Relaxed structures from a DFT study of Se on O's site in HfO2 (Pca21)

They can include metastable forms and reference structures, such as a clean host or a free molecule. Learned potentials proposed many of the starting structures, and made any amorphous part.

A periodic cell (Hf32O63Se, charge -3, atomic moments summing to 0.8 μB), relaxed in r2SCAN:
96
Lattice="10.4923 0 0 5.2462 -10.0601 0 5.2462 0 -10.1175" pbc="T T T"
Hf 18.53 -6.225 -10.105
Hf 15.911 -3.869 -10.111
Hf 13.244 -1.164 -10.096
Hf 15.789 -8.751 -10.002
Hf 8.053 -1.185 -10.042
O 6.402 -0.555 -9.107
O 19.677 -9.839 -8.915
O 14.22 -7.437 -8.925
O 11.873 -5.268 -8.887
O 17.133 -5.234 -8.908
O 9.232 -4.765 -8.876
O 14.437 -4.821 -8.889
O 14.571 -9.977 -8.81
O 11.882 -0.216 -8.844
O 11.221 -2.915 -8.308
O 8.574 -2.203 -8.253
O 13.825 -2.163 -8.29
O 16.516 -7.927 -8.208
O 8.587 -7.126 -8.242
O 5.893 -2.959 -8.216
Se 11.351 -8.164 -7.974
Hf 18.22 -8.903 -7.605
Hf 7.633 -3.877 -7.59
Hf 12.987 -3.916 -7.597
Hf 10.374 -1.217 -7.583
Hf 5.122 -1.126 -7.61
Hf 15.451 -6.186 -7.531
Hf 10.253 -5.974 -7.534
Hf 13.717 -8.325 -7.158
O 11.83 -0.244 -6.353
O 9.155 -9.868 -6.346
O 6.507 -5.276 -6.315
O 11.71 -5.138 -6.309
O 9.083 -4.781 -6.318
O 14.453 -4.678 -6.265
O 14.551 -9.94 -6.234
O 6.528 -0.394 -6.24
O 12.447 -2.852 -5.759
O 9.822 -2.185 -5.755
O 7.249 -7.95 -5.729
O 15.106 -7.281 -5.657
O 9.848 -7.096 -5.653
O 7.222 -2.928 -5.719
O 4.593 -2.153 -5.721
O 12.582 -8.01 -5.392
Hf 10.757 -8.903 -5.134
Hf 8.045 -6.212 -5.067
Hf 13.355 -6.148 -5.084
Hf 8.043 -1.167 -5.074
Hf 13.374 -1.193 -5.081
Hf 16.033 -8.979 -5.012
Hf 5.466 -3.854 -5.047
Hf 10.696 -3.819 -5.025
O 9.33 -9.854 -3.804
O 14.541 -9.875 -3.77
O 6.666 -5.23 -3.79
O 11.931 -5.194 -3.812
O 9.272 -4.803 -3.823
O 14.564 -4.84 -3.764
O 6.672 -0.218 -3.751
O 11.962 -0.22 -3.832
O 8.537 -7.164 -3.269
O 8.572 -2.191 -3.254
O 5.965 -7.932 -3.226
O 11.178 -7.916 -3.239
O 5.956 -2.852 -3.207
O 11.217 -2.87 -3.219
O 3.338 -2.168 -3.22
O 13.821 -7.168 -3.139
Hf 7.751 -8.892 -2.554
Hf 10.346 -6.194 -2.636
Hf 12.894 -8.862 -2.533
Hf 5.069 -6.254 -2.514
Hf 7.69 -3.861 -2.545
Hf 12.976 -3.865 -2.505
Hf 10.294 -1.209 -2.544
Hf 5.091 -1.144 -2.497
O 1.225 -0.21 -1.409
O 14.29 -9.918 -1.298
O 6.449 -5.212 -1.294
O 11.696 -5.219 -1.3
O 3.843 -4.872 -1.252
O 9.096 -4.829 -1.305
O 9.043 -9.883 -1.232
O 6.415 -0.158 -1.23
O 9.795 -7.22 -0.991
O 7.113 -7.896 -0.807
O 12.381 -7.89 -0.661
O 4.533 -7.247 -0.695
O 1.931 -2.89 -0.682
O 7.17 -2.871 -0.715
O 4.551 -2.208 -0.721
O 9.781 -2.187 -0.732
Hf 5.405 -9.037 -0.171
Hf 8.075 -6.225 -0.115
Hf 5.431 -3.872 -0.021

A periodic cell (Hf32O63Se, charge +1, atomic moments summing to 0.7 μB), relaxed in r2SCAN:
96
Lattice="10.4923 0 0 5.2462 -10.0601 0 5.2462 0 -10.1175" pbc="T T T"
Hf 18.541 -6.236 -10.109
Hf 8.045 -1.162 -10.064
O 6.431 -0.452 -9.083
O 19.717 -9.806 -8.906
O 17.137 -5.233 -8.856
O 14.508 -4.804 -8.866
O 9.208 -4.717 -8.86
O 11.887 -0.208 -8.873
O 14.536 -9.848 -8.769
O 11.87 -5.248 -8.836
O 13.869 -7.14 -8.38
O 16.471 -7.883 -8.323
O 11.226 -2.91 -8.297
O 8.58 -2.137 -8.256
O 13.836 -2.141 -8.296
Se 11.307 -7.999 -8.173
O 8.582 -7.113 -8.243
O 5.913 -2.925 -8.247
Hf 18.206 -8.881 -7.618
Hf 15.622 -6.138 -7.644
Hf 12.986 -3.854 -7.582
Hf 7.644 -3.811 -7.589
Hf 10.384 -1.225 -7.587
Hf 5.127 -1.129 -7.636
Hf 10.178 -5.883 -7.486
Hf 13.504 -8.67 -7.147
O 9.186 -9.835 -6.36
O 6.639 -0.165 -6.378
O 11.831 -0.222 -6.371
O 6.447 -5.252 -6.3
O 11.718 -5.193 -6.277
O 14.363 -4.89 -6.315
O 9.026 -4.77 -6.257
O 14.56 -10.031 -6.201
O 14.916 -7.436 -6.016
O 7.178 -7.896 -5.774
O 7.175 -2.883 -5.753
O 12.477 -2.877 -5.762
O 4.609 -2.157 -5.78
O 9.842 -2.236 -5.763
O 9.817 -7.145 -5.703
O 12.499 -7.906 -5.505
Hf 10.702 -8.892 -5.07
Hf 13.372 -1.187 -5.096
Hf 16.035 -8.97 -5.029
Hf 8.055 -6.226 -5.008
Hf 13.307 -6.133 -4.963
Hf 5.442 -3.851 -5.037
Hf 10.709 -3.841 -4.978
Hf 8.063 -1.23 -5.043
O 11.954 -0.221 -3.863
O 9.317 -9.875 -3.804
O 14.547 -9.88 -3.782
O 6.686 -5.229 -3.777
O 9.323 -4.861 -3.768
O 14.581 -4.867 -3.778
O 6.669 -0.222 -3.812
O 11.958 -5.22 -3.741
O 5.984 -7.913 -3.275
O 3.363 -2.187 -3.257
O 8.594 -2.221 -3.27
O 11.189 -7.923 -3.199
O 8.581 -7.199 -3.215
O 13.872 -7.205 -3.236
O 5.975 -2.874 -3.227
O 11.242 -2.887 -3.208
Hf 7.757 -8.923 -2.556
Hf 12.939 -8.895 -2.564
Hf 10.315 -1.225 -2.573
Hf 5.106 -6.245 -2.492
Hf 10.346 -6.223 -2.501
Hf 7.717 -3.885 -2.522
Hf 12.993 -3.841 -2.462
Hf 5.096 -1.187 -2.522
O 1.263 -0.245 -1.428
O 14.307 -9.942 -1.322
O 6.476 -5.234 -1.255
O 9.093 -4.852 -1.262
O 6.47 -0.201 -1.276
O 9.1 -9.874 -1.237
O 11.718 -5.223 -1.244
O 3.866 -4.882 -1.248
O 7.138 -7.914 -0.777
O 12.416 -7.908 -0.717
O 4.526 -7.263 -0.736
O 9.786 -7.209 -0.71
O 1.95 -2.874 -0.67
O 7.176 -2.88 -0.711
O 4.557 -2.189 -0.715
O 9.792 -2.181 -0.742
Hf 5.389 -9.071 -0.246
Hf 10.667 -8.905 -0.002
Hf 8.04 -6.214 -0.046
Hf 5.433 -3.861 -0.017
Hf 10.67 -3.851 -0.003
Hf 8.028 -1.192 0

A periodic cell (Hf64O127Se), relaxed in r2SCAN:
192
Lattice="0 10.0601 10.1175 0 10.0601 -10.1175 -10.4923 10.0601 0" pbc="T T T"
O -1.252 10.189 -8.958
O -3.888 14.916 -8.87
O -6.472 15.292 -8.856
O -9.027 19.887 -8.907
O -7.148 17.95 -8.285
O -2.049 13.081 -8.239
Hf -0.144 8.921 -7.608
Hf -2.794 11.276 -7.601
Hf -5.428 13.926 -7.587
Hf -8.043 16.267 -7.578
O -1.409 10.25 -6.358
O -4.055 14.922 -6.324
O -6.666 15.268 -6.324
O -9.169 19.828 -6.32
O -0.686 7.9 -5.79
O -3.312 12.233 -5.766
O -5.946 12.922 -5.771
O -3.374 17.31 -5.8
O -5.956 17.917 -5.773
O -8.551 17.215 -5.735
O -0.697 13.074 -5.589
O -8.443 22.214 -5.626
Hf -2.432 8.904 -5.075
Hf -5.066 11.24 -5.062
Hf -7.701 13.919 -5.057
Hf -10.32 16.273 -5.055
Hf -10.276 21.346 -5.128
Hf -2.47 13.916 -5.006
Hf -5.082 16.255 -5.036
Hf -7.695 18.914 -5.024
O -1.204 5.221 -3.792
O -3.826 9.873 -3.807
O -6.444 10.25 -3.796
O -1.199 10.285 -3.835
O -9.084 14.89 -3.787
O -3.846 14.916 -3.774
O -6.465 15.276 -3.782
O -1.209 15.303 -3.756
O -9.092 19.933 -3.801
O -3.824 19.938 -3.792
O -6.45 20.307 -3.773
O -9.059 24.975 -3.776
O -1.907 7.903 -3.262
O -7.169 12.912 -3.252
O -1.921 17.933 -3.273
O -4.546 12.235 -3.247
O -1.959 12.955 -3.178
O -9.789 17.263 -3.236
O -4.543 17.269 -3.239
O -7.169 17.939 -3.216
O -9.793 22.292 -3.237
O -7.149 22.997 -3.21
Hf -0.169 8.919 -2.559
Hf -0.178 3.851 -2.526
Hf -2.777 6.216 -2.528
Hf -5.407 8.886 -2.533
Hf -8.025 11.221 -2.546
Hf -2.79 11.232 -2.536
Hf -5.433 13.909 -2.513
Hf -0.174 13.912 -2.524
Hf -8.051 16.249 -2.519
Hf -2.802 16.261 -2.509
Hf -5.422 18.944 -2.511
Hf -8.049 21.296 -2.543
O -1.403 5.208 -1.265
O -4.028 9.87 -1.272
O -6.652 10.25 -1.257
O -1.409 10.255 -1.287
O -9.292 14.891 -1.252
O -4.055 14.889 -1.256
O -9.28 19.934 -1.276
O -4.044 19.934 -1.264
O -6.665 20.314 -1.259
O -9.289 24.963 -1.259
O -6.684 15.259 -1.249
O -1.423 15.279 -1.246
O -0.744 2.815 -0.744
O -3.318 7.201 -0.716
O -5.937 7.874 -0.741
O -0.705 7.906 -0.724
O -8.604 12.21 -0.738
O -3.33 12.227 -0.71
O -5.974 12.906 -0.714
O -0.702 12.923 -0.705
O -3.344 17.239 -0.711
O -8.577 17.263 -0.71
O -5.955 17.944 -0.706
O -0.71 17.94 -0.743
O -8.567 22.293 -0.719
O -3.331 22.289 -0.707
O -5.941 22.99 -0.7
O -8.558 27.298 -0.697
Hf -10.361 11.13 -0.185
Hf -2.472 3.86 0.01
Hf -5.083 6.182 -0.021
Hf -7.672 8.853 -0.007
Hf -2.444 8.895 -0.003
Hf -5.051 11.237 -0.003
Hf -7.722 13.888 0.024
Hf -2.45 13.917 0.007
Hf -10.313 16.296 -0.025
Hf -5.089 16.25 0.014
Hf -2.474 18.928 0.003
Hf -7.696 18.956 -0.001
Hf -10.312 21.3 -0.007
Hf -5.085 21.293 0.008
Hf -7.705 23.975 0.009
Hf -10.326 26.326 0.009
O -1.306 5.373 1.24
O -1.198 10.264 1.246
O -3.811 9.879 1.261
O -6.385 10.201 1.278
O -9.118 14.934 1.285
O -3.837 14.903 1.268
O -6.476 15.259 1.274
O -1.208 15.278 1.269
O -9.078 19.932 1.255
O -3.842 19.938 1.263
O -6.462 20.307 1.264
O -9.083 24.963 1.269
O -4.554 7.208 1.773
O -1.944 7.941 1.849
O -4.535 12.234 1.813
O -7.144 12.867 1.807
O -1.916 12.927 1.816
O -9.809 17.261 1.833
O -4.546 17.263 1.81
O -1.909 17.938 1.805
O -7.167 17.953 1.815
O -9.784 22.294 1.81
O -4.566 22.28 1.826
O -7.17 22.985 1.813
O -9.786 27.327 1.824
Se -10.03 12.087 2.141
Hf -2.873 6.259 2.519
Hf -0.173 8.906 2.529
Hf -2.784 11.242 2.526
Hf -5.414 13.917 2.541
Hf -0.167 13.921 2.533
Hf -2.79 16.271 2.532
Hf -5.407 18.957 2.53
Hf -8.042 21.296 2.529
Hf -0.303 4.255 2.629
Hf -5.367 8.854 2.561
Hf -7.806 11.102 2.57
Hf -8.032 16.288 2.551
O -4.002 9.882 3.795
O -1.399 10.269 3.778
O -4.038 14.909 3.795
O -9.302 14.979 3.84
O -6.669 15.269 3.799
O -1.414 15.286 3.793
O -9.275 19.946 3.774
O -4.024 19.954 3.778
O -6.649 20.316 3.789
O -9.29 24.958 3.797
O -1.49 5.355 3.865
O -6.554 10.199 3.86
O -3.316 12.237 4.346
O -5.926 12.912 4.342
O -0.698 12.927 4.344
O -3.32 17.274 4.336
O -5.938 17.951 4.335
O -8.57 22.296 4.341
O -0.687 7.931 4.372
O -8.567 17.292 4.354
Hf -2.448 8.904 5.046
Hf -5.045 11.235 5.082
Hf -7.682 13.907 5.098
Hf -2.444 13.927 5.058
Hf -10.316 16.325 5.139
Hf -5.061 16.271 5.064
Hf -7.681 18.961 5.056
Hf -10.315 21.298 5.051
O -1.213 10.255 6.298
O -3.818 14.91 6.322
O -6.434 15.28 6.329
O -9.074 19.936 6.288
O -4.537 12.236 6.88
O -1.92 12.919 6.86
O -9.764 17.265 6.898
O -4.527 17.265 6.87
O -7.156 17.949 6.869
O -9.795 22.271 6.886
Hf -0.195 8.871 7.547
Hf -2.805 11.246 7.583
Hf -5.409 13.919 7.599
Hf -8.019 16.26 7.607
O -1.429 10.208 8.789
O -4.025 14.903 8.844
O -9.258 19.864 8.779
O -6.651 15.272 8.854

A periodic cell (Hf64O127Se, charge +2), relaxed in r2SCAN:
192
Lattice="0 10.0601 10.1175 0 10.0601 -10.1175 -10.4923 10.0601 0" pbc="T T T"
O -1.169 10.301 -8.912
O -9.071 19.874 -8.903
O -3.855 14.887 -8.848
O -6.46 15.299 -8.848
O -1.797 12.987 -8.256
O -7.172 17.983 -8.242
Hf -0.168 8.885 -7.616
Hf -2.775 11.264 -7.584
Hf -5.419 13.931 -7.575
Hf -8.038 16.256 -7.572
O -1.356 10.293 -6.354
O -4.048 14.92 -6.304
O -6.667 15.259 -6.317
O -9.23 19.828 -6.309
O -6.565 20.201 -6.194
O -0.701 7.897 -5.802
O -3.306 12.244 -5.768
O -5.941 12.915 -5.772
O -3.393 17.334 -5.806
O -5.961 17.891 -5.751
O -0.7 13.038 -5.701
O -8.558 17.214 -5.725
O -8.494 22.201 -5.677
Hf -2.418 8.92 -5.06
Hf -5.06 11.242 -5.054
Hf -7.699 13.913 -5.054
Hf -10.326 16.269 -5.055
Hf -10.297 21.356 -5.055
Hf -2.469 13.91 -4.981
Hf -5.076 16.244 -5.018
Hf -7.688 18.856 -4.948
O -1.198 5.222 -3.782
O -3.825 9.877 -3.794
O -6.443 10.251 -3.791
O -1.199 10.276 -3.811
O -9.086 14.892 -3.792
O -6.461 15.272 -3.772
O -9.081 19.94 -3.788
O -3.82 19.944 -3.781
O -9.049 24.972 -3.773
O -3.838 14.907 -3.749
O -1.194 15.282 -3.746
O -6.438 20.297 -3.739
O -1.903 7.902 -3.257
O -1.916 17.92 -3.272
O -4.547 12.242 -3.238
O -7.164 12.919 -3.247
O -1.934 12.93 -3.2
O -9.779 17.279 -3.245
O -4.534 17.267 -3.226
O -7.151 17.934 -3.187
O -9.786 22.304 -3.236
O -7.134 22.975 -3.246
Hf -8.025 11.216 -2.573
Hf -0.176 3.833 -2.547
Hf -2.765 6.22 -2.513
Hf -5.408 8.893 -2.517
Hf -0.169 8.919 -2.536
Hf -2.801 11.233 -2.516
Hf -5.434 13.907 -2.496
Hf -0.166 13.921 -2.5
Hf -8.06 16.252 -2.53
Hf -2.801 16.262 -2.492
Hf -5.397 18.944 -2.482
Hf -8.031 21.291 -2.521
O -1.389 5.203 -1.252
O -4.033 9.872 -1.257
O -1.415 10.266 -1.274
O -9.294 14.899 -1.269
O -9.277 19.94 -1.267
O -9.276 24.964 -1.255
O -6.658 10.249 -1.244
O -4.065 14.899 -1.223
O -6.684 15.297 -1.248
O -1.421 15.282 -1.237
O -4.034 19.946 -1.249
O -6.658 20.311 -1.237
O -0.761 2.792 -0.802
O -8.647 12.224 -0.84
O -3.314 7.201 -0.699
O -5.938 7.871 -0.718
O -0.715 7.925 -0.71
O -3.363 12.243 -0.7
O -6.037 12.906 -0.686
O -0.713 12.926 -0.693
O -8.589 17.274 -0.72
O -3.348 17.256 -0.692
O -5.942 17.94 -0.686
O -0.704 17.948 -0.723
O -8.568 22.303 -0.721
O -3.322 22.297 -0.708
O -5.937 22.981 -0.713
O -8.545 27.29 -0.682
Hf -10.364 11.1 -0.271
Hf -7.791 13.939 -0.09
Hf -2.445 3.862 -0.002
Hf -5.069 6.173 -0.022
Hf -7.668 8.841 -0.004
Hf -2.457 8.912 0.01
Hf -5.083 11.238 0.002
Hf -2.451 13.921 0.02
Hf -5.096 16.244 0.046
Hf -10.317 16.325 -0.013
Hf -2.467 18.932 -0.001
Hf -7.688 18.953 0.007
Hf -10.31 21.302 0.003
Hf -5.072 21.304 0.023
Hf -7.693 23.973 0.017
Hf -10.314 26.321 0.012
O -1.331 5.401 1.255
O -3.835 9.905 1.276
O -6.414 10.213 1.323
O -1.208 10.278 1.252
O -3.803 14.927 1.305
O -9.113 15.016 1.254
O -6.473 15.069 1.285
O -1.2 15.293 1.28
O -9.069 19.934 1.259
O -3.807 19.941 1.274
O -6.437 20.297 1.281
O -9.073 24.956 1.272
O -7.864 12.692 1.711
O -4.573 7.203 1.772
O -4.668 12.267 1.809
O -1.95 12.934 1.826
O -4.552 17.244 1.837
O -7.143 17.91 1.796
O -1.916 17.985 1.806
O -9.782 22.298 1.814
O -4.488 22.316 1.818
O -7.138 22.971 1.805
O -9.787 27.31 1.835
O -1.965 7.965 1.867
Se -9.722 12.384 1.858
O -9.825 17.279 1.857
Hf -2.896 6.287 2.527
Hf -0.182 8.924 2.537
Hf -2.809 11.251 2.537
Hf -0.168 13.92 2.535
Hf -5.394 18.957 2.544
Hf -8.035 21.296 2.533
Hf -5.363 8.841 2.587
Hf -5.3 13.991 2.63
Hf -8.04 16.293 2.568
Hf -2.761 16.303 2.552
Hf -0.361 4.33 2.672
Hf -7.9 10.859 2.678
O -4.024 9.905 3.811
O -1.426 10.285 3.777
O -9.301 14.974 3.842
O -4.014 14.952 3.828
O -6.656 15.269 3.804
O -1.41 15.293 3.805
O -9.276 19.949 3.772
O -4 19.959 3.784
O -6.641 20.314 3.795
O -9.292 24.96 3.794
O -1.514 5.391 3.906
O -3.364 12.284 4.316
O -5.986 12.874 4.261
O -0.706 12.928 4.339
O -5.936 17.961 4.343
O -8.567 22.295 4.336
O -0.684 7.949 4.394
O -8.564 17.287 4.362
O -3.317 17.297 4.353
Hf -10.32 21.296 5.042
Hf -2.453 8.912 5.051
Hf -5.059 11.236 5.101
Hf -7.693 13.893 5.094
Hf -2.43 13.931 5.071
Hf -5.061 16.311 5.107
Hf -7.681 18.964 5.059
Hf -10.309 16.342 5.164
O -1.216 10.254 6.3
O -3.81 14.922 6.335
O -6.432 15.269 6.329
O -9.082 19.922 6.281
O -1.916 12.916 6.839
O -9.794 22.266 6.847
O -4.525 12.248 6.864
O -9.755 17.254 6.918
O -4.526 17.267 6.899
O -7.147 17.944 6.871
Hf -0.196 8.857 7.531
Hf -2.802 11.256 7.583
Hf -5.4 13.922 7.601
Hf -8.004 16.253 7.612
O -1.436 10.189 8.782
O -9.246 19.84 8.762
O -4.005 14.892 8.854
O -6.634 15.267 8.856

A periodic cell (Hf64O127Se, charge +4), relaxed in r2SCAN:
192
Lattice="0 10.0601 10.1175 0 10.0601 -10.1175 -10.4923 10.0601 0" pbc="T T T"
O -3.861 14.87 -8.854
O -1.204 10.34 -8.841
O -6.467 15.313 -8.848
O -7.201 18.025 -8.25
O -1.585 12.985 -8.003
Hf -5.433 13.932 -7.579
Hf -8.041 16.278 -7.569
Hf -0.185 8.893 -7.544
Hf -2.855 11.18 -7.531
Se -10.421 22.479 -7.207
O -1.418 10.226 -6.259
O -4.048 14.933 -6.314
O -6.661 15.277 -6.324
O -9.184 19.852 -6.283
O -8.682 22.332 -5.924
O -0.686 7.897 -5.762
O -3.304 12.264 -5.769
O -5.935 12.928 -5.767
O -3.384 17.315 -5.789
O -5.951 17.926 -5.779
O -8.558 17.218 -5.721
O -0.618 12.858 -5.603
Hf -7.697 13.915 -5.061
Hf -10.324 16.247 -5.051
Hf -2.462 8.851 -5.012
Hf -5.073 11.259 -5.024
Hf -2.507 13.967 -5.017
Hf -5.088 16.268 -5.022
Hf -7.652 18.872 -5.015
Hf -10.266 21.075 -4.882
O -1.211 5.212 -3.818
O -3.818 9.889 -3.782
O -6.442 10.269 -3.767
O -9.086 14.883 -3.807
O -3.827 14.908 -3.786
O -6.459 15.271 -3.784
O -1.196 15.264 -3.797
O -3.83 19.934 -3.777
O -6.443 20.299 -3.767
O -9.062 24.975 -3.76
O -1.197 10.197 -3.728
O -9.045 19.881 -3.736
O -1.897 12.905 -3.289
O -1.904 17.934 -3.255
O -7.153 22.966 -3.284
O -1.904 7.876 -3.23
O -4.531 12.253 -3.234
O -7.172 12.921 -3.232
O -9.796 17.23 -3.19
O -4.533 17.261 -3.227
O -7.139 17.929 -3.222
O -9.743 22.267 -3.248
Hf -0.163 3.857 -2.553
Hf -2.806 6.218 -2.555
Hf -5.424 8.897 -2.508
Hf -0.165 8.852 -2.453
Hf -8.03 11.238 -2.521
Hf -2.792 11.247 -2.499
Hf -5.425 13.919 -2.506
Hf -0.156 13.91 -2.515
Hf -8.022 16.239 -2.546
Hf -2.792 16.273 -2.501
Hf -5.397 18.946 -2.496
Hf -8.003 21.305 -2.473
O -1.385 5.228 -1.337
O -4.044 9.881 -1.251
O -9.262 14.9 -1.302
O -4.037 14.91 -1.261
O -6.657 15.296 -1.253
O -1.399 15.282 -1.27
O -6.675 10.258 -1.227
O -1.427 10.252 -1.24
O -9.272 19.949 -1.24
O -4.018 19.953 -1.245
O -6.63 20.324 -1.245
O -9.271 24.967 -1.25
O -3.338 7.206 -0.716
O -5.978 7.899 -0.698
O -0.719 7.928 -0.669
O -8.643 12.233 -0.689
O -3.341 12.252 -0.715
O -5.975 12.916 -0.715
O -0.71 12.911 -0.734
O -8.584 17.3 -0.713
O -3.328 17.27 -0.701
O -5.949 17.959 -0.69
O -0.711 17.971 -0.71
O -8.56 22.301 -0.7
O -3.299 22.309 -0.69
O -5.942 22.985 -0.724
O -8.553 27.322 -0.685
O -0.71 2.895 -0.623
Hf -10.383 11.149 -0.178
Hf -2.494 3.942 -0.098
Hf -10.289 16.32 -0.146
Hf -5.094 6.197 -0.029
Hf -7.696 8.88 0.031
Hf -2.479 8.914 0.029
Hf -5.059 11.247 0.002
Hf -7.693 13.905 -0.028
Hf -2.444 13.934 0.009
Hf -5.079 16.262 0.016
Hf -2.46 18.931 0.018
Hf -7.678 18.988 0.003
Hf -10.329 21.301 0.023
Hf -5.056 21.313 0.016
Hf -7.699 23.986 0.029
Hf -10.312 26.337 0.005
O -1.43 5.466 1.082
O -9.065 14.967 1.189
O -3.834 9.896 1.28
O -9.1 10.171 1.279
O -6.403 10.234 1.295
O -1.209 10.267 1.279
O -3.832 14.91 1.265
O -6.459 15.254 1.284
O -1.206 15.307 1.264
O -9.099 19.883 1.287
O -3.842 19.924 1.282
O -6.451 20.334 1.278
O -9.081 24.993 1.276
O -4.6 7.211 1.77
O -4.575 12.245 1.817
O -7.303 12.884 1.794
O -1.921 12.932 1.809
O -4.554 17.268 1.824
O -7.194 17.98 1.814
O -1.919 17.991 1.835
O -9.771 22.304 1.81
O -4.43 22.337 1.815
O -7.133 22.976 1.817
O -9.765 27.407 1.794
O -1.98 7.973 1.894
O -9.937 17.058 1.959
Hf -0.189 4.75 2.433
Hf -2.936 6.305 2.523
Hf -2.79 11.255 2.543
Hf -5.421 13.919 2.545
Hf -0.175 13.927 2.536
Hf -2.801 16.267 2.529
Hf -5.422 18.958 2.54
Hf -8.052 21.29 2.546
Hf -5.373 8.886 2.563
Hf -0.195 8.898 2.564
Hf -7.81 11.117 2.588
Hf -7.96 16.327 2.577
O -1.465 5.371 3.826
O -4.021 9.892 3.81
O -1.405 10.267 3.791
O -4.06 14.904 3.785
O -6.663 15.276 3.813
O -1.424 15.286 3.784
O -9.285 19.954 3.798
O -4.029 19.96 3.796
O -6.646 20.328 3.807
O -9.29 24.97 3.784
O -6.582 10.213 3.854
O -9.268 15.031 3.858
O -3.345 12.253 4.349
O -6.033 12.866 4.304
O -3.324 17.26 4.35
O -5.948 17.952 4.324
O -0.687 7.948 4.412
O -0.707 12.927 4.351
O -8.551 17.323 4.364
O -8.574 22.299 4.352
Hf -2.455 8.914 5.062
Hf -5.051 11.24 5.095
Hf -2.447 13.931 5.061
Hf -7.698 13.956 5.086
Hf -5.071 16.279 5.066
Hf -7.681 18.99 5.08
Hf -10.321 21.301 5.067
Hf -10.294 16.373 5.182
O -1.227 10.266 6.324
O -3.843 14.91 6.315
O -6.458 15.273 6.318
O -9.078 19.939 6.329
O -4.533 12.241 6.882
O -1.92 12.935 6.899
O -9.76 17.271 6.936
O -4.542 17.279 6.87
O -7.151 17.956 6.88
O -9.806 22.261 6.92
Hf -0.191 8.888 7.564
Hf -2.806 11.25 7.584
Hf -5.425 13.912 7.583
Hf -8.009 16.274 7.629
O -1.406 10.25 8.831
O -4.006 14.893 8.834
O -9.278 19.88 8.84
O -6.631 15.277 8.855
